Relaxed structures: TiO2

Films of TiO2 with (100) faces were cut to different thicknesses. Each has the bulk's composition, and bare surfaces. The in-plane lattice was held at the bulk's, and all atoms relaxed.

The (100) surface of TiO2 (P21/c), 4.7 Å film, relaxed in PBEsol:
12
Lattice="4.8614 0 0 0 5.0021 0 0 0 17.0924" pbc="T T F"
O 3.859 0.607 6.586
O 3.433 3.108 6.586
Ti 2.857 1.631 7.611
Ti 4.435 4.132 7.611
O 1.271 0.541 8.082
O 1.16 3.042 8.082
O 3.591 0.294 9.011
O 3.701 2.795 9.011
Ti 0.426 1.705 9.482
Ti 2.005 4.206 9.482
O 1.002 0.228 10.506
O 1.429 2.729 10.506

The (100) surface of TiO2 (P21/c), 9.4 Å film, relaxed in PBEsol:
24
Lattice="4.8614 0 0 0 5.0021 0 0 0 21.7993" pbc="T T F"
O 3.851 0.619 6.549
O 3.441 3.12 6.549
Ti 2.832 1.645 7.579
Ti 4.46 4.146 7.579
O 1.256 0.545 8.193
O 1.175 3.046 8.193
O 3.591 0.32 8.923
O 3.701 2.821 8.923
Ti 0.311 1.675 9.572
Ti 2.12 4.176 9.572
O 0.82 0.009 10.555
O 1.61 2.51 10.555
O 4.041 1.66 11.244
O 3.251 4.161 11.244
Ti 2.742 2.496 12.227
Ti 4.55 4.997 12.227
O 1.27 1.349 12.876
O 1.16 3.85 12.876
O 3.606 1.124 13.606
O 3.686 3.625 13.606
Ti 2.029 0.024 14.221
Ti 0.402 2.525 14.221
O 1.01 1.05 15.25
O 1.42 3.551 15.25

The (100) surface of TiO2 (P21/c), 14.1 Å film, relaxed in PBEsol:
36
Lattice="4.8614 0 0 0 5.0021 0 0 0 26.5061" pbc="T T F"
O 3.853 0.618 6.547
O 3.439 3.119 6.547
Ti 2.831 1.643 7.576
Ti 4.461 4.144 7.576
O 1.26 0.541 8.201
O 1.171 3.042 8.201
O 3.599 0.321 8.918
O 3.693 2.822 8.918
Ti 0.301 1.677 9.576
Ti 2.13 4.178 9.576
O 0.835 0.019 10.573
O 1.595 2.52 10.573
O 4.041 1.665 11.225
O 3.251 4.166 11.225
Ti 4.579 0.001 12.215
Ti 2.713 2.502 12.215
O 1.261 1.361 12.978
O 1.169 3.862 12.978
O 3.6 1.143 13.528
O 3.692 3.644 13.528
Ti 2.148 0.002 14.291
Ti 0.282 2.503 14.291
O 0.82 0.838 15.281
O 1.611 3.339 15.281
O 4.026 2.485 15.934
O 3.266 4.986 15.934
Ti 4.561 0.827 16.93
Ti 2.731 3.328 16.93
O 1.262 2.183 17.588
O 1.169 4.684 17.588
O 3.601 1.962 18.305
O 3.691 4.463 18.305
Ti 2.03 0.861 18.93
Ti 0.401 3.362 18.93
O 1.008 1.886 19.959
O 1.423 4.387 19.959
